Relaxed structures: Mg4Se3Te

In Mg4Se3Te, every Mg atom was replaced by Ca or Zn. Each began in the structure of Mg4Se3Te, and the atoms and the lattice relaxed within its symmetry.

Zn4Se3Te (Cm), relaxed in PBEsol (Quantum ESPRESSO):
{"group": "Cm", "cell": {"a": 13.459, "b": 4.066, "c": 7.027, "beta": 100.13}, "sites": [["Se", "2a", 0.0623, 0.5, 0.1862], ["Se", "2a", 0.3098, 0, 0.4318], ["Se", "2a", 0.3142, 0.5, 0.9437], ["Te", "2a", 0.0637, 0, 0.6884], ["Zn", "2a", 0.2476, 0.5, 0.2502], ["Zn", "2a", 0.2608, 0, 0.7535], ["Zn", "2a", 0.4936, 0, 0.4823], ["Zn", "2a", 0.4979, 0.5, 0.0139]]}
